Relaxed structures: CoCu

In CoCu, every Cu atom was replaced by Al or Ag. Each began in the structure of CoCu, and the atoms and the lattice relaxed within its symmetry.

CoAg (P-6m2), held on the lattice of CoCu, spin-polarized, relaxed in PBE (VASP):
{"group": "P-6m2", "cell": {"a": 2.492, "c": 4.266}, "sites": [["Ag", "1d", "1/3", "2/3", 0.5], ["Co", "1a", 0, 0, 0]]}
